Relaxed structures: Pt3NiAl6

Films of Pt3NiAl6 with (11-20) faces were cut to different thicknesses. Each has the bulk's composition, and bare surfaces. The in-plane lattice was held at the bulk's, and all atoms relaxed.

The (11-20) surface of Pt3NiAl6 (P3m1), 4.2 Å film, relaxed in PBEsol:
20
Lattice="10.2419 0 0 0 7.1982 0 0 0 15.0787" pbc="T T F"
Pt 5.981 1.207 6.493
Al 8.49 1.15 6.546
Al 0.034 3.552 6.47
Al 5.131 3.616 6.49
Pt 4.269 6.029 6.5
Pt 9.453 6.003 6.532
Ni 0.779 1.157 6.639
Al 3.26 1.16 6.628
Al 6.926 6.036 6.575
Al 1.765 6.082 6.608
Ni 0.779 4.756 8.439
Al 6.926 2.437 8.504
Pt 9.453 2.404 8.546
Al 1.765 2.482 8.471
Al 8.49 4.749 8.533
Al 3.26 4.759 8.451
Al 5.131 0.017 8.589
Pt 4.269 2.43 8.579
Pt 5.981 4.806 8.586
Al 0.034 7.151 8.609

The (11-20) surface of Pt3NiAl6 (P3m1), 6.2 Å film, relaxed in PBEsol:
30
Lattice="10.2419 0 0 0 7.1982 0 0 0 17.1574" pbc="T T F"
Al 5.107 3.604 6.426
Al 8.469 1.138 6.526
Al 0.093 3.576 6.496
Al 6.951 6.054 6.518
Ni 0.767 1.2 6.647
Al 3.228 1.154 6.561
Pt 5.944 1.215 6.566
Pt 4.278 5.993 6.58
Pt 9.483 5.989 6.599
Al 1.778 6.075 6.586
Al 5.114 0.012 8.579
Al 1.75 2.41 8.579
Al 6.929 2.382 8.579
Pt 9.42 2.419 8.579
Pt 4.223 2.47 8.579
Ni 0.808 4.746 8.579
Al 3.229 4.807 8.579
Pt 6.009 4.755 8.579
Al 8.49 4.787 8.579
Al 0.102 7.187 8.579
Ni 0.767 1.2 10.51
Al 8.469 1.138 10.631
Al 3.228 1.154 10.596
Pt 5.944 1.215 10.591
Pt 4.278 5.993 10.577
Pt 9.483 5.989 10.558
Al 1.778 6.075 10.571
Al 6.951 6.054 10.639
Al 0.093 3.576 10.662
Al 5.107 3.604 10.732

The (11-20) surface of Pt3NiAl6 (P3m1), 8.3 Å film, relaxed in PBEsol:
40
Lattice="10.2419 0 0 0 7.1982 0 0 0 19.236" pbc="T T F"
Al 5.102 3.6 6.437
Al 8.482 1.138 6.509
Al 3.233 1.158 6.539
Pt 5.94 1.222 6.536
Al 0.09 3.579 6.504
Pt 4.285 5.985 6.55
Al 6.948 6.055 6.505
Ni 0.758 1.202 6.65
Pt 9.492 5.993 6.592
Al 1.775 6.093 6.553
Al 5.111 0.008 8.549
Al 6.943 2.385 8.532
Al 3.218 4.806 8.536
Al 1.761 2.384 8.575
Pt 4.232 2.436 8.631
Pt 9.443 2.406 8.621
Ni 0.797 4.771 8.608
Pt 5.987 4.773 8.622
Al 8.478 4.797 8.552
Al 0.103 7.19 8.601
Ni 0.797 1.172 10.628
Pt 5.987 1.174 10.614
Al 0.103 3.591 10.635
Pt 4.232 6.035 10.605
Pt 9.443 6.005 10.615
Al 3.218 1.207 10.7
Al 8.478 1.198 10.684
Al 5.111 3.607 10.687
Al 1.761 5.983 10.661
Al 6.943 5.984 10.704
Pt 9.492 2.394 12.644
Ni 0.758 4.801 12.586
Pt 4.285 2.386 12.686
Al 1.775 2.494 12.683
Al 6.948 2.456 12.731
Al 8.482 4.737 12.727
Al 3.233 4.757 12.697
Pt 5.94 4.821 12.7
Al 0.09 7.178 12.732
Al 5.102 0.001 12.799
